Monoclinic Sr2AlGeBi from first principles

Sr2AlGeBi was built from Sr2AlGeAs (P21/m) by replacing As by Bi.

We optimised the atoms and lattice with plane-wave r2SCAN in VASP, keeping the symmetry. For comparison we relaxed it with PBEsol (VASP), the machine-learned potential PET-OMAD-S and N12 (VASP).

Computing times, on virtual CPUs of a shared Intel Xeon server
Method | k-points | One run
r2SCAN (VASP) | 5×8×4 | not given
r2SCAN (GPAW) | 5×8×4 | 6.3 min on 8 CPUs
PBEsol (VASP) | 5×8×4 | not given
N12 (VASP) | 5×8×4 | not given
LAK (VASP) | 5×8×4 | not given
HSE06 (VASP) | 3×4×2 | not given
HSEsol (VASP) | 3×4×2 | not given
PET-OMAD-S | n/a | under 1 s on 1 CPU
One run is the wall time to compute the 10-atom cell from scratch, at fixed geometry with those k-points, plus any analysis of its bands, orbitals and charges, which differs between methods.

An atom moved by 1.6 Å as the cell relaxed, so its bonds may not be those that it was built with. The cell's proportions changed by 38% as it relaxed. N12 is a nonseparable gradient functional of the Minnesota family, fitted to molecules and solids.

The crystal is monoclinic (P21/m). Its primitive cell in extended XYZ format, in Å:
10
Lattice="8.917 0 -0.7412 0 4.4275 0 -4.1391 0 8.6227" pbc="T T T"
Al 0.867 3.321 7.358
Al 3.91 1.107 0.523
Ge 5.191 3.321 1.292
Ge -0.413 1.107 6.589
Bi 3.383 3.321 5.959
Bi 1.395 1.107 1.922
Sr 0.405 3.321 4.186
Sr 4.373 1.107 3.696
Sr -2.469 3.321 8.002
Sr 7.247 1.107 -0.121

Property | Method and value
Formation energy (eV/atom) | r2SCAN gives −0.678, PBEsol gives −0.571, PET-OMAD-S gives −0.573, N12 gives −0.416
Volume per atom (Å³) | r2SCAN gives 32.68, PBEsol gives 31.11, PET-OMAD-S gives 31.83, N12 gives 31.24
Bulk modulus (GPa) | PET-OMAD-S gives 30

It has no band gap in r2SCAN.

At 0 K, PET-OMAD-S finds no imaginary vibration in a supercell of 80 atoms.